Relaxed structures: MgSc3S

The amount of Se in MgSc3S was varied, by putting it in place of one S atom in cells of 40 and 20 atoms. In each cell the atoms and the lattice relaxed.

MgSc3S (Pm-3m), relaxed in LDA (VASP):
{"group": "Pm-3m", "cell": {"a": 4.783}, "sites": [["Mg", "1a", 0, 0, 0], ["S", "1b", 0.5, 0.5, 0.5], ["Sc", "3c", 0, 0.5, 0.5]]}

MgSc3S (Pm-3m), relaxed in r2SCAN+rVV10 (VASP):
{"group": "Pm-3m", "cell": {"a": 4.866}, "sites": [["Mg", "1a", 0, 0, 0], ["S", "1b", 0.5, 0.5, 0.5], ["Sc", "3c", 0, 0.5, 0.5]]}

Se substituting for S in MgSc3S (Pm-3m), 12.5% Se, relaxed in r2SCAN (our DFT code):
{"group": "Pm-3m", "cell": {"a": 9.783}, "sites": [["Mg", "8g", 0.2502, 0.2502, 0.2502], ["S", "1b", 0.5, 0.5, 0.5], ["S", "3c", 0, 0.5, 0.5], ["S", "3d", 0, 0, 0.5], ["Sc", "6e", 0, 0, 0.2562], ["Sc", "6f", 0.2502, 0.5, 0.5], ["Sc", "12h", 0, 0.2498, 0.5], ["Se", "1a", 0, 0, 0]]}

Se substituting for S in MgSc3S (Pm-3m), 12.5% Se, relaxed in PBEsol (our DFT code):
{"group": "Pm-3m", "cell": {"a": 9.693}, "sites": [["Mg", "8g", 0.2502, 0.2502, 0.2502], ["S", "1b", 0.5, 0.5, 0.5], ["S", "3c", 0, 0.5, 0.5], ["S", "3d", 0, 0, 0.5], ["Sc", "6e", 0, 0, 0.2563], ["Sc", "6f", 0.2502, 0.5, 0.5], ["Sc", "12h", 0, 0.2498, 0.5], ["Se", "1a", 0, 0, 0]]}

Se substituting for S in MgSc3S (Pm-3m), 12.5% Se, relaxed in LDA (VASP):
{"group": "Pm-3m", "cell": {"a": 9.606}, "sites": [["Mg", "8g", 0.2502, 0.2502, 0.2502], ["S", "1b", 0.5, 0.5, 0.5], ["S", "3c", 0, 0.5, 0.5], ["S", "3d", 0, 0, 0.5], ["Sc", "6e", 0, 0, 0.2562], ["Sc", "6f", 0.2502, 0.5, 0.5], ["Sc", "12h", 0, 0.2498, 0.5], ["Se", "1a", 0, 0, 0]]}

Se substituting for S in MgSc3S (Pm-3m), 12.5% Se, relaxed in r2SCAN+rVV10 (VASP):
{"group": "Pm-3m", "cell": {"a": 9.775}, "sites": [["Mg", "8g", 0.2502, 0.2502, 0.2502], ["S", "1b", 0.5, 0.5, 0.5], ["S", "3c", 0, 0.5, 0.5], ["S", "3d", 0, 0, 0.5], ["Sc", "6e", 0, 0, 0.256], ["Sc", "6f", 0.2502, 0.5, 0.5], ["Sc", "12h", 0, 0.2499, 0.5], ["Se", "1a", 0, 0, 0]]}

Se substituting for S in MgSc3S (Pm-3m), 12.5% Se, relaxed in HISS (our DFT code):
{"group": "Pm-3m", "cell": {"a": 9.75}, "sites": [["Mg", "8g", 0.2502, 0.2502, 0.2502], ["S", "1b", 0.5, 0.5, 0.5], ["S", "3c", 0, 0.5, 0.5], ["S", "3d", 0, 0, 0.5], ["Sc", "6e", 0, 0, 0.2565], ["Sc", "6f", 0.2503, 0.5, 0.5], ["Sc", "12h", 0, 0.2496, 0.5], ["Se", "1a", 0, 0, 0]]}

Se substituting for S in MgSc3S (Pm-3m), 12.5% Se, relaxed in HSE06 (our DFT code):
{"group": "Pm-3m", "cell": {"a": 9.757}, "sites": [["Mg", "8g", 0.2502, 0.2502, 0.2502], ["S", "1b", 0.5, 0.5, 0.5], ["S", "3c", 0, 0.5, 0.5], ["S", "3d", 0, 0, 0.5], ["Sc", "6e", 0, 0, 0.2565], ["Sc", "6f", 0.2503, 0.5, 0.5], ["Sc", "12h", 0, 0.2497, 0.5], ["Se", "1a", 0, 0, 0]]}

Se substituting for S in MgSc3S (Pm-3m), 25% Se, relaxed in r2SCAN (our DFT code):
{"group": "Im-3m", "cell": {"a": 9.821}, "sites": [["Mg", "8c", 0.25, 0.25, 0.25], ["S", "6b", 0, 0, 0.5], ["Sc", "12d", 0, 0.25, 0.5], ["Sc", "12e", 0, 0, 0.2559], ["Se", "2a", 0, 0, 0]]}

Se substituting for S in MgSc3S (Pm-3m), 25% Se, relaxed in PBEsol (our DFT code):
{"group": "Im-3m", "cell": {"a": 9.732}, "sites": [["Mg", "8c", 0.25, 0.25, 0.25], ["S", "6b", 0, 0, 0.5], ["Sc", "12d", 0, 0.25, 0.5], ["Sc", "12e", 0, 0, 0.2561], ["Se", "2a", 0, 0, 0]]}

Se substituting for S in MgSc3S (Pm-3m), 25% Se, relaxed in LDA (VASP):
{"group": "Im-3m", "cell": {"a": 9.645}, "sites": [["Mg", "8c", 0.25, 0.25, 0.25], ["S", "6b", 0, 0, 0.5], ["Sc", "12d", 0, 0.25, 0.5], ["Sc", "12e", 0, 0, 0.256], ["Se", "2a", 0, 0, 0]]}

Se substituting for S in MgSc3S (Pm-3m), 25% Se, relaxed in r2SCAN+rVV10 (VASP):
{"group": "Im-3m", "cell": {"a": 9.811}, "sites": [["Mg", "8c", 0.25, 0.25, 0.25], ["S", "6b", 0, 0, 0.5], ["Sc", "12d", 0, 0.25, 0.5], ["Sc", "12e", 0, 0, 0.2558], ["Se", "2a", 0, 0, 0]]}

Se substituting for S in MgSc3S (Pm-3m), 25% Se, relaxed in HISS (our DFT code):
{"group": "Im-3m", "cell": {"a": 9.787}, "sites": [["Mg", "8c", 0.25, 0.25, 0.25], ["S", "6b", 0, 0, 0.5], ["Sc", "12d", 0, 0.25, 0.5], ["Sc", "12e", 0, 0, 0.2561], ["Se", "2a", 0, 0, 0]]}

Se substituting for S in MgSc3S (Pm-3m), 25% Se, relaxed in HSE06 (our DFT code):
{"group": "Im-3m", "cell": {"a": 9.794}, "sites": [["Mg", "8c", 0.25, 0.25, 0.25], ["S", "6b", 0, 0, 0.5], ["Sc", "12d", 0, 0.25, 0.5], ["Sc", "12e", 0, 0, 0.2561], ["Se", "2a", 0, 0, 0]]}
